Relaxed structures: Ti3Nb2Ru3

Shear strain was applied to Ti3Nb2Ru3 between [010] and [100]. The strain is the decrease of the right angle between them, in hundredths of a radian. Indices refer to the conventional cell of the ordered crystal (Cmmm). Only the atoms relaxed in the strained cells.

Ti3Nb2Ru3 (Cmmm), +1.5% shear strain between [010] and [100], relaxed in r2SCAN (VASP):
{"group": "P2/m", "cell": {"a": 5.342, "b": 4.499, "c": 5.419, "beta": 108.69}, "sites": [["Nb", "1c", 0, 0, 0.5], ["Nb", "1d", 0.5, 0, 0], ["Ru", "1g", 0.5, 0, 0.5], ["Ru", "2n", 0.248, 0.5, 0.751], ["Ti", "1a", 0, 0, 0], ["Ti", "2n", 0.2549, 0.5, 0.2545]]}

Ti3Nb2Ru3 (Cmmm), +1.5% shear strain between [010] and [100], relaxed in PBEsol (VASP):
{"group": "P2/m", "cell": {"a": 5.301, "b": 4.455, "c": 5.377, "beta": 108.77}, "sites": [["Nb", "1c", 0, 0, 0.5], ["Nb", "1d", 0.5, 0, 0], ["Ru", "1g", 0.5, 0, 0.5], ["Ru", "2n", 0.2484, 0.5, 0.7507], ["Ti", "1a", 0, 0, 0], ["Ti", "2n", 0.2542, 0.5, 0.2538]]}

Ti3Nb2Ru3 (Cmmm), +3% shear strain between [010] and [100], relaxed in r2SCAN (VASP):
{"group": "P2/m", "cell": {"a": 5.304, "b": 4.499, "c": 5.457, "beta": 108.69}, "sites": [["Nb", "1c", 0, 0, 0.5], ["Nb", "1d", 0.5, 0, 0], ["Ru", "1g", 0.5, 0, 0.5], ["Ru", "2n", 0.2475, 0.5, 0.7505], ["Ti", "1a", 0, 0, 0], ["Ti", "2n", 0.2552, 0.5, 0.2543]]}

Ti3Nb2Ru3 (Cmmm), +3% shear strain between [010] and [100], relaxed in PBEsol (VASP):
{"group": "P2/m", "cell": {"a": 5.263, "b": 4.455, "c": 5.415, "beta": 108.78}, "sites": [["Nb", "1c", 0, 0, 0.5], ["Nb", "1d", 0.5, 0, 0], ["Ru", "1g", 0.5, 0, 0.5], ["Ru", "2n", 0.2479, 0.5, 0.7503], ["Ti", "1a", 0, 0, 0], ["Ti", "2n", 0.2544, 0.5, 0.2536]]}

Ti3Nb2Ru3 (Cmmm), +4.5% shear strain between [010] and [100], relaxed in r2SCAN (VASP):
{"group": "P2/m", "cell": {"a": 5.266, "b": 4.499, "c": 5.495, "beta": 108.7}, "sites": [["Nb", "1c", 0, 0, 0.5], ["Nb", "1d", 0.5, 0, 0], ["Ru", "1g", 0.5, 0, 0.5], ["Ru", "2n", 0.2469, 0.5, 0.75], ["Ti", "1a", 0, 0, 0], ["Ti", "2n", 0.2555, 0.5, 0.2541]]}

Ti3Nb2Ru3 (Cmmm), +4.5% shear strain between [010] and [100], relaxed in PBEsol (VASP):
{"group": "P2/m", "cell": {"a": 5.225, "b": 4.455, "c": 5.453, "beta": 108.79}, "sites": [["Nb", "1c", 0, 0, 0.5], ["Nb", "1d", 0.5, 0, 0], ["Ru", "1g", 0.5, 0, 0.5], ["Ru", "2n", 0.2473, 0.5, 0.7499], ["Ti", "1a", 0, 0, 0], ["Ti", "2n", 0.2547, 0.5, 0.2534]]}
